Relaxed structures: InGaAs2

In InGaAs2, a fraction x of the In atoms was replaced by Al. Every composition used one cell of 12 atoms with 3 of these sites, and the atoms and the lattice relaxed.

AlIn2Ga3As6 (Cm), relaxed in PBEsol:
{"group": "Cm", "cell": {"a": 7.103, "b": 12.305, "c": 7.115, "beta": 109.4}, "sites": [["Al", "2a", 0.125, 0.5, 0.8753], ["As", "2a", 0.4883, 0.5, 0.0094], ["As", "2a", 0.4998, 0, 0.5037], ["As", "4b", 0.0106, 0.3421, 0.0109], ["As", "4b", 0.4958, 0.3322, 0.4838], ["Ga", "2a", 0.1249, 0, 0.3746], ["Ga", "4b", 0.1254, 0.3361, 0.375], ["In", "4b", 0.1243, 0.1675, 0.8738]]}

Al2InGa3As6 (Cm), relaxed in PBEsol:
{"group": "Cm", "cell": {"a": 7.019, "b": 12.159, "c": 7.027, "beta": 109.41}, "sites": [["Al", "4b", 0.3751, 0.334, 0.1248], ["As", "2a", 0.0039, 0.5, 0.5177], ["As", "2a", 0.4828, 0.5, 0.994], ["As", "4b", 0.0001, 0.1656, 0.4983], ["As", "4b", 0.0064, 0.3243, 0.9955], ["Ga", "2a", 0.3747, 0.5, 0.6251], ["Ga", "4b", 0.3751, 0.1693, 0.6255], ["In", "2a", 0.3752, 0, 0.1249]]}

AlGaAs2 (Cm), relaxed in PBEsol:
{"group": "Cm", "cell": {"a": 6.941, "b": 4.008, "c": 6.941, "beta": 109.46}, "sites": [["Al", "2a", 0.1253, 0.5, 0.8757], ["As", "2a", 0.4999, 0.5, 0.9997], ["As", "2a", 0.5, 0, 0.5001], ["Ga", "2a", 0.1248, 0, 0.3745]]}
